Relaxed structures: Ta2NbSe2Te4

One point defect at a time was put into Ta2NbSe2Te4: Nb-on-Te antisite (site 2 of 4); Se-on-Ta antisite (6-fold site). The perfect cell has 27 atoms. Its lattice was held, and the atoms relaxed.

Ta2NbSe2Te4 (Cm), relaxed in PBE+D3(BJ) (VASP):
{"group": "Cm", "cell": {"a": 14.159, "b": 3.53, "c": 9.012, "beta": 108.96}, "sites": [["Nb", "2a", 0.3689, 0, 0.7128], ["Se", "2a", 0.1421, 0.5, 0.0055], ["Se", "2a", 0.4964, 0.5, 0.6981], ["Ta", "2a", 0.002, 0, 0.996], ["Ta", "2a", 0.1394, 0.5, 0.2814], ["Te", "2a", 0.0019, 0, 0.3166], ["Te", "2a", 0.2014, 0.5, 0.6223], ["Te", "2a", 0.3031, 0, 0.3739], ["Te", "2a", 0.3449, 0, 0.9933]]}

A neutral Nb-on-Te antisite (site 2 of 4) in Ta2NbSe2Te4 (Cm), 27-atom cell, relaxed in PBE+D3(BJ) (VASP):
27
Lattice="-7.0762 -5.2954 -0.2237 7.0762 -5.2954 0.2237 -3.1954 0 8.4269" pbc="T T T"
Se -2 -1.765 -0.015
Te 2.15 -8.782 0.137
Te 2.15 -5.339 0.137
Ta -0.016 -3.498 0.052
Te 2.222 -1.765 0.149
Ta -0.016 -0.032 0.052
Se -7.953 -5.336 2.339
Se -1.115 -7.061 2.445
Nb 0.846 -8.695 2.453
Nb 0.846 -5.426 2.453
Nb 1.016 -1.765 2.516
Se -0.877 -3.489 2.562
Te -4.021 -5.098 3.048
Te 3.055 -3.727 3.271
Nb 2.729 -7.061 3.568
Te -6.242 -7.061 5.146
Te -6.195 -3.449 5.075
Te 0.881 -5.377 5.299
Te -9.237 -5.31 5.549
Te -2.192 -7.061 5.711
Te -2.16 -3.516 5.773
Ta -4.23 -8.832 5.965
Ta -4.23 -5.289 5.965
Ta -4.226 -1.765 6.099
Se -5.194 -8.874 8.266
Se -5.194 -5.247 8.266
Ta -3.294 -7.061 8.395

A neutral Se-on-Ta antisite (6-fold site) in Ta2NbSe2Te4 (Cm), 27-atom cell, relaxed in PBE+D3(BJ) (VASP):
27
Lattice="-7.0762 -5.2954 -0.2237 7.0762 -5.2954 0.2237 -3.1954 0 8.4269" pbc="T T T"
Ta 0.019 -10.279 0.132
Ta 0.001 -7.061 0.081
Ta 0.019 -3.842 0.132
Te 2.036 -1.765 0.102
Te 2.306 -8.769 0.166
Te 2.306 -5.353 0.166
Se -7.986 -5.26 2.337
Nb 0.983 -8.776 2.531
Nb 0.983 -5.345 2.531
Nb 0.878 -1.765 2.48
Se -0.897 -7.061 2.598
Se -0.909 -3.566 2.561
Te 3.168 -7.061 3.04
Te -4.057 -5.348 3.136
Te 3.019 -3.478 3.36
Te -6.479 -7.061 5.132
Te -6.342 -3.725 5.155
Te 0.734 -5.101 5.379
Se -4.42 -1.765 5.486
Te -2.094 -7.061 5.83
Te -2.389 -3.614 5.848
Ta -4.317 -8.58 6.04
Ta -4.317 -5.541 6.04
Te 4.687 -5.211 6.072
Se -4.777 -1.765 8.089
Se -5.251 -8.771 8.35
Se -5.251 -5.35 8.35
